Trigonal Ge6SnSSe6 from first principles

Ge6SnSSe6 was built from Pb6SnSSe6 (R3m; itself made from PbSe by substitution) by replacing Pb by Ge.

How was it computed?
PBEsol: plane-wave DFT (our DFT code), gave the structure
MACE-MPA-0: machine-learned potential, relaxed for itself
r2SCAN-L: meta-GGA DFT (VASP), at the PBEsol geometry

Computing times, on virtual CPUs of a shared AMD EPYC server
Method | k-points | One run
PBEsol (our DFT code) | 8×8×8 | 1.8 min on 2 CPUs
r2SCAN-L (VASP) | 8×8×8 | not given
PBEsol0 (our DFT code) | 4×4×4 | 1.7 min on 6 CPUs
MACE-MPA-0 | n/a | under 1 s on 1 CPU
One run is the wall time to compute the 14-atom cell from scratch, at fixed geometry with those k-points, plus any analysis of its bands, orbitals and charges, which differs between methods. Semilocal runs correct the energies, forces and stresses of PBEsol0 (our DFT code) for a coarse k-mesh, and a single run's time leaves them out.

The formation energy's elemental references include the S8 molecule. r2SCAN-L is an orbital-free form of r2SCAN, which takes the density's Laplacian in place of the kinetic energy density. r2SCAN-L typically makes a semiconductor's gap 0.8 eV too narrow.

Where are the atoms?
The crystal is trigonal (R3m). Its primitive cell in fractional coordinates:
a, b, c = 3.93, 3.93, 23.228 Å; α, β, γ = 94.85°, 90°, 120°
S 0.6418 0.2837 0.9255
Se 0.3541 0.7082 0.0622
Se 0.068 0.1361 0.2041
Se 0.7818 0.5637 0.3455
Se 0.4955 0.9911 0.4866
Se 0.2169 0.4339 0.6508
Se 0.9304 0.8609 0.7913
Sn 0.8595 0.719 0.5784
Ge 0.0003 0.0006 0.001
Ge 0.7143 0.4286 0.143
Ge 0.4282 0.8564 0.2845
Ge 0.1419 0.2837 0.4256
Ge 0.5768 0.1535 0.7303
Ge 0.2904 0.5808 0.8712

Sn has 6 Se at 2.82 to 3.11 Å.

What does the calculation predict?
Band gap (eV): r2SCAN-L gives 0.27
Formation energy (eV/atom): PBEsol gives −0.273, MACE-MPA-0 gives −0.244
Volume per atom (Å³): PBEsol gives 22.09, MACE-MPA-0 gives 23.84
Bulk modulus (GPa): PBEsol gives 49, MACE-MPA-0 gives 29
Shear modulus (GPa): PBEsol gives 30, MACE-MPA-0 gives 14
Debye temperature from elasticity (K): PBEsol gives 270, MACE-MPA-0 gives 186

What is known of its stability?
The polar vibrations of monochalcogenides of Ge, Sn or Pb are sensitive to the pseudopotential, the basis and, with a narrow gap or none, the k-mesh. Under one functional, two programs can differ on them by tens of cm⁻¹, and even on whether the cell is stable, so a difference between methods needn't come from the functional. At 0 K, PBEsol finds no imaginary vibration at the zone centre.